Relaxed structures: C4H4GaI3N2

In C4H4GaI3N2, every Ga atom was replaced by B, Al or Tl. Each began in the structure of C4H4GaI3N2, and the atoms and the lattice relaxed within its symmetry.

C4H4GaI3N2 (P-1), relaxed in r2SCAN+rVV10:
{"group": "P-1", "cell": {"a": 7.139, "b": 9.317, "c": 9.393, "alpha": 60.94, "beta": 79.47, "gamma": 87.86}, "sites": [["C", "2i", 0.0916, 0.6632, 0.0883], ["C", "2i", 0.1227, 0.8326, 0.996], ["C", "2i", 0.2984, 0.6574, 0.2521], ["C", "2i", 0.3248, 0.8274, 0.1588], ["Ga", "2i", 0.1396, 0.3276, 0.3416], ["H", "2i", 0.0065, 0.4033, 0.9376], ["H", "2i", 0.0509, 0.9019, 0.8924], ["H", "2i", 0.3693, 0.5857, 0.3558], ["H", "2i", 0.4186, 0.8931, 0.1894], ["I", "2i", 0.2104, 0.7296, 0.6333], ["I", "2i", 0.2383, 0.2389, 0.6155], ["I", "2i", 0.3459, 0.2467, 0.1459], ["N", "2i", 0.1809, 0.5767, 0.2156], ["N", "2i", 0.2387, 0.9153, 0.0306]]}

C4H4BI3N2 (P-1), relaxed in rVV10:
{"group": "P-1", "cell": {"a": 6.789, "b": 8.948, "c": 9.05, "alpha": 118.67, "beta": 96.25, "gamma": 95.1}, "sites": [["B", "2i", 0.1446, 0.3176, 0.6629], ["C", "2i", 0.078, 0.2582, 0.904], ["C", "2i", 0.1136, 0.1835, 0.0059], ["C", "2i", 0.3123, 0.1123, 0.7441], ["C", "2i", 0.341, 0.0374, 0.8473], ["H", "2i", 0.0325, 0.6563, 0.0757], ["H", "2i", 0.0328, 0.2152, 0.1121], ["H", "2i", 0.3943, 0.0852, 0.6397], ["H", "2i", 0.4472, 0.9469, 0.8216], ["I", "2i", 0.1811, 0.651, 0.3754], ["I", "2i", 0.2323, 0.1704, 0.4023], ["I", "2i", 0.343, 0.5808, 0.8188], ["N", "2i", 0.1787, 0.2232, 0.7722], ["N", "2i", 0.2439, 0.0719, 0.9788]]}

C4H4BI3N2 (P-1), relaxed in r2SCAN+rVV10:
{"group": "P-1", "cell": {"a": 6.79, "b": 8.953, "c": 9.061, "alpha": 118.6, "beta": 96.17, "gamma": 95.55}, "sites": [["B", "2i", 0.1463, 0.3174, 0.6663], ["C", "2i", 0.0853, 0.2588, 0.9063], ["C", "2i", 0.1193, 0.1823, 0.0054], ["C", "2i", 0.3089, 0.1087, 0.7412], ["C", "2i", 0.3365, 0.0325, 0.8422], ["H", "2i", 0.0198, 0.6525, 0.0701], ["H", "2i", 0.0421, 0.2153, 0.1128], ["H", "2i", 0.3868, 0.0804, 0.6354], ["H", "2i", 0.438, 0.9397, 0.8134], ["I", "2i", 0.1768, 0.6538, 0.3697], ["I", "2i", 0.2314, 0.1743, 0.4081], ["I", "2i", 0.3415, 0.5793, 0.8228], ["N", "2i", 0.1807, 0.2216, 0.7729], ["N", "2i", 0.2435, 0.0681, 0.9743]]}

C4H4AlI3N2 (P-1), relaxed in rVV10:
{"group": "P-1", "cell": {"a": 7.153, "b": 9.278, "c": 9.358, "alpha": 61.2, "beta": 79.85, "gamma": 89.23}, "sites": [["Al", "2i", 0.1405, 0.3303, 0.3403], ["C", "2i", 0.0872, 0.6623, 0.0904], ["C", "2i", 0.1197, 0.8333, 0.9969], ["C", "2i", 0.2985, 0.6607, 0.2524], ["C", "2i", 0.3254, 0.8323, 0.1585], ["H", "2i", 0.0139, 0.4059, 0.9342], ["H", "2i", 0.0469, 0.9015, 0.8935], ["H", "2i", 0.3712, 0.5906, 0.3554], ["H", "2i", 0.4206, 0.9002, 0.1886], ["I", "2i", 0.2114, 0.7417, 0.6278], ["I", "2i", 0.2423, 0.2406, 0.6165], ["I", "2i", 0.3478, 0.2523, 0.1412], ["N", "2i", 0.1784, 0.5756, 0.2178], ["N", "2i", 0.2384, 0.9194, 0.03]]}

C4H4AlI3N2 (P-1), relaxed in r2SCAN+rVV10:
{"group": "P-1", "cell": {"a": 7.144, "b": 9.307, "c": 9.388, "alpha": 61.04, "beta": 79.47, "gamma": 88.0}, "sites": [["Al", "2i", 0.1417, 0.3357, 0.3367], ["C", "2i", 0.0953, 0.6645, 0.0872], ["C", "2i", 0.126, 0.8339, 0.9959], ["C", "2i", 0.2995, 0.6589, 0.2527], ["C", "2i", 0.3255, 0.829, 0.1603], ["H", "2i", 0.0016, 0.4016, 0.9403], ["H", "2i", 0.0552, 0.903, 0.8917], ["H", "2i", 0.37, 0.5878, 0.3565], ["H", "2i", 0.4181, 0.8946, 0.1919], ["I", "2i", 0.2071, 0.7259, 0.6355], ["I", "2i", 0.2372, 0.2414, 0.6121], ["I", "2i", 0.3439, 0.2509, 0.1437], ["N", "2i", 0.1831, 0.577, 0.2157], ["N", "2i", 0.2402, 0.9169, 0.0318]]}

C4H4TlI3N2 (P-1), relaxed in rVV10:
{"group": "P-1", "cell": {"a": 7.346, "b": 9.417, "c": 9.536, "alpha": 119.31, "beta": 98.5, "gamma": 91.28}, "sites": [["C", "2i", 0.0823, 0.2496, 0.9031], ["C", "2i", 0.1039, 0.171, 0.9955], ["C", "2i", 0.2649, 0.0733, 0.7318], ["C", "2i", 0.2838, 0.9954, 0.8251], ["H", "2i", 0.0026, 0.6493, 0.0668], ["H", "2i", 0.0374, 0.211, 0.1017], ["H", "2i", 0.33, 0.0336, 0.6247], ["H", "2i", 0.3642, 0.8911, 0.7916], ["I", "2i", 0.2219, 0.5969, 0.3928], ["I", "2i", 0.2715, 0.1162, 0.3507], ["I", "2i", 0.374, 0.637, 0.8992], ["N", "2i", 0.1648, 0.201, 0.7726], ["N", "2i", 0.2052, 0.0447, 0.9576], ["Tl", "2i", 0.1598, 0.3619, 0.6297]]}

C4H4TlI3N2 (P-1), relaxed in r2SCAN+rVV10:
{"group": "P-1", "cell": {"a": 7.326, "b": 9.457, "c": 9.561, "alpha": 119.29, "beta": 98.22, "gamma": 92.05}, "sites": [["C", "2i", 0.0879, 0.249, 0.9049], ["C", "2i", 0.1084, 0.1702, 0.9954], ["C", "2i", 0.2712, 0.0778, 0.7361], ["C", "2i", 0.2891, 0.0001, 0.8277], ["H", "2i", 0.0036, 0.3483, 0.9347], ["H", "2i", 0.0412, 0.2083, 0.1001], ["H", "2i", 0.3368, 0.0402, 0.6305], ["H", "2i", 0.3698, 0.898, 0.7946], ["I", "2i", 0.2159, 0.6061, 0.3884], ["I", "2i", 0.2645, 0.1239, 0.3579], ["I", "2i", 0.3691, 0.6329, 0.889], ["N", "2i", 0.1708, 0.2024, 0.7764], ["N", "2i", 0.2093, 0.0465, 0.9577], ["Tl", "2i", 0.1576, 0.356, 0.6353]]}

C4H4AlI3N2 (P-1), held on the lattice of C4H4GaI3N2, relaxed in r2SCAN+D3(BJ):
{"group": "P-1", "cell": {"a": 7.196, "b": 9.361, "c": 9.438, "alpha": 60.94, "beta": 79.62, "gamma": 88.03}, "sites": [["Al", "2i", 0.1408, 0.3359, 0.3365], ["C", "2i", 0.0956, 0.6642, 0.0877], ["C", "2i", 0.1269, 0.8327, 0.9968], ["C", "2i", 0.3004, 0.6572, 0.2518], ["C", "2i", 0.327, 0.8264, 0.1598], ["H", "2i", 0.0016, 0.401, 0.9393], ["H", "2i", 0.0561, 0.902, 0.8935], ["H", "2i", 0.3706, 0.5859, 0.3549], ["H", "2i", 0.4201, 0.8911, 0.1908], ["I", "2i", 0.2055, 0.7231, 0.6364], ["I", "2i", 0.2367, 0.2411, 0.6106], ["I", "2i", 0.3408, 0.2496, 0.1465], ["N", "2i", 0.1833, 0.5764, 0.2154], ["N", "2i", 0.2417, 0.9145, 0.0323]]}

C4H4AlI3N2 (P-1), held on the lattice of C4H4GaI3N2, relaxed in rVV10:
{"group": "P-1", "cell": {"a": 7.153, "b": 9.303, "c": 9.373, "alpha": 61.12, "beta": 79.91, "gamma": 89.13}, "sites": [["Al", "2i", 0.1385, 0.3299, 0.3406], ["C", "2i", 0.0878, 0.6621, 0.0904], ["C", "2i", 0.1214, 0.8327, 0.9971], ["C", "2i", 0.3019, 0.6583, 0.2511], ["C", "2i", 0.3298, 0.8295, 0.1575], ["H", "2i", 0.0146, 0.4049, 0.9338], ["H", "2i", 0.0477, 0.9016, 0.8944], ["H", "2i", 0.3752, 0.5875, 0.3536], ["H", "2i", 0.4269, 0.8962, 0.1869], ["I", "2i", 0.2139, 0.7382, 0.6291], ["I", "2i", 0.2392, 0.2397, 0.6171], ["I", "2i", 0.3442, 0.2481, 0.1443], ["N", "2i", 0.1798, 0.5745, 0.2171], ["N", "2i", 0.2417, 0.9176, 0.0298]]}

C4H4AlI3N2 (P-1), held on the lattice of C4H4GaI3N2, relaxed in r2SCAN+rVV10:
{"group": "P-1", "cell": {"a": 7.141, "b": 9.317, "c": 9.39, "alpha": 60.95, "beta": 79.44, "gamma": 87.92}, "sites": [["Al", "2i", 0.1413, 0.3353, 0.337], ["C", "2i", 0.095, 0.6642, 0.0872], ["C", "2i", 0.1258, 0.8336, 0.9958], ["C", "2i", 0.2997, 0.6581, 0.2526], ["C", "2i", 0.3257, 0.8281, 0.16], ["H", "2i", 0.0022, 0.4017, 0.9401], ["H", "2i", 0.0548, 0.9028, 0.8916], ["H", "2i", 0.3703, 0.5868, 0.3564], ["H", "2i", 0.4187, 0.8935, 0.1916], ["I", "2i", 0.2076, 0.7258, 0.6352], ["I", "2i", 0.2369, 0.2406, 0.6125], ["I", "2i", 0.3434, 0.25, 0.1443], ["N", "2i", 0.183, 0.5764, 0.2157], ["N", "2i", 0.2403, 0.9163, 0.0316]]}
